Relaxed structures: Co

A uniaxial stress strained pure Co along [1-100]. Positive strain is tensile. The atoms and the rest of the lattice relaxed, so that the only stress is the imposed one.

Co (P63/mmc), spin-polarized, relaxed in PBEsol (VASP):
{"group": "P6_3/mmc", "cell": {"a": 2.452, "c": 3.961}, "sites": [["Co", "2c", "1/3", "2/3", 0.25]]}

Co (P63/mmc), spin-polarized, relaxed in TM (VASP):
{"group": "P6_3/mmc", "cell": {"a": 2.461, "c": 3.984}, "sites": [["Co", "2c", "1/3", "2/3", 0.25]]}

Co (P63/mmc), -0.8% uniaxial strain along [1-100], spin-polarized, relaxed in PBEsol (VASP):
{"group": "Cmcm", "cell": {"a": 2.46, "b": 4.213, "c": 3.966}, "sites": [["Co", "4c", 0, 0.332, 0.75]]}

Co (P63/mmc), -0.8% uniaxial strain along [1-100], spin-polarized, relaxed in TM (VASP):
{"group": "Cmcm", "cell": {"a": 2.471, "b": 4.228, "c": 3.988}, "sites": [["Co", "4c", 0, 0.3318, 0.75]]}

Co (P63/mmc), -1.6% uniaxial strain along [1-100], spin-polarized, relaxed in PBEsol (VASP):
{"group": "Cmcm", "cell": {"a": 2.47, "b": 4.179, "c": 3.971}, "sites": [["Co", "4c", 0, 0.3305, 0.75]]}

Co (P63/mmc), -1.6% uniaxial strain along [1-100], spin-polarized, relaxed in TM (VASP):
{"group": "Cmcm", "cell": {"a": 2.483, "b": 4.194, "c": 3.992}, "sites": [["Co", "4c", 0, 0.3298, 0.75]]}

Co (P63/mmc), -2.4% uniaxial strain along [1-100], spin-polarized, relaxed in PBEsol (VASP):
{"group": "Cmcm", "cell": {"a": 2.481, "b": 4.145, "c": 3.975}, "sites": [["Co", "4c", 0, 0.3289, 0.75]]}

Co (P63/mmc), -2.4% uniaxial strain along [1-100], spin-polarized, relaxed in TM (VASP):
{"group": "Cmcm", "cell": {"a": 2.499, "b": 4.16, "c": 3.993}, "sites": [["Co", "4c", 0, 0.3267, 0.75]]}

Co (P63/mmc), -2.4% uniaxial strain along [1-100], other dimensions held, spin-polarized, relaxed in PBEsol (VASP):
{"group": "Cmcm", "cell": {"a": 2.452, "b": 4.145, "c": 3.962}, "sites": [["Co", "4c", 0, 0.3304, 0.75]]}

Co (P63/mmc), -2.4% uniaxial strain along [1-100], other dimensions held, spin-polarized, relaxed in TM (VASP):
{"group": "Cmcm", "cell": {"a": 2.461, "b": 4.16, "c": 3.984}, "sites": [["Co", "4c", 0, 0.33, 0.75]]}
